Al8Cu3Ir (P422)

Al8Cu3Ir was derived from Al2Cu (I4/mcm) by replacing 25% of the Cu by Ir in an ordered pattern.

The geometry is from PBEsol (VASP, 500 eV cutoff) under symmetry constraints. Values from the machine-learned potential PET-OMAD-S follow a separate relaxation.

Computing times, on virtual CPUs of a shared Intel Xeon server
Method | k-points | One run
PBEsol (VASP) | 7×5×5 | 2.4 min on 1 CPU
OFR2 (VASP) | 7×5×5 | 2.7 min on 2 CPUs
PET-OMAD-S | n/a | under 1 s on 1 CPU
One run is the wall time to compute the 12-atom cell from scratch, at fixed geometry with those k-points, plus any analysis of its bands, orbitals and charges, which differs between methods.

The thermal expansion is from quasi-harmonic theory to first order, for the perfect crystal. Against 85 measured crystals, PBEsol's mean coefficient was typically 8% off in insulators and 12% in metals, mostly too low, and one time in ten a quarter off or more. The phonons were computed in supercells, with k-meshes of their own and a smearing of 0.3 eV. The learned potential's expansion is only a rough guide: typically 10% off PBEsol's, and at times a third or more. A metal's electrons add a small part, which the learned potential leaves out. The heat capacity is that of harmonic phonons and any free electrons at the static lattice, with the work of expansion. Against 97 measured crystals, PBEsol's heat capacity was typically 1.5% off, and one time in ten 5% or more.

Property | PBEsol | PET-OMAD-S
Formation energy (eV/atom) | −0.296 | −0.288
Volume per atom (Å³) | 14.79 | 14.77
Mean linear thermal expansion coefficient at 300 K (10⁻⁶/K) | 13.1 | 15.7
Heat capacity at constant pressure at 300 K (J/(K·mol of atoms)) | 23.6 | 23.7

It has no band gap in PBEsol, and the states at the Fermi level are mainly Al p, Cu d and Ir d.

At 0 K, PBEsol finds no imaginary vibration at the zone centre.

data_Al8Cu3Ir
_symmetry_space_group_name_H-M 'P422'
_symmetry_Int_Tables_number 89
_cell_length_a 6.012
_cell_length_b 6.012
_cell_length_c 4.911
_cell_angle_alpha 90
_cell_angle_beta 90
_cell_angle_gamma 90
loop_
_atom_site_label
_atom_site_fract_x
_atom_site_fract_y
_atom_site_fract_z
Al1 0.1618 0.3405 0.2472
Ir1 0 0 0
Cu1 0.5 0.5 0.5
Cu2 0 0 0.5
Cu3 0.5 0.5 0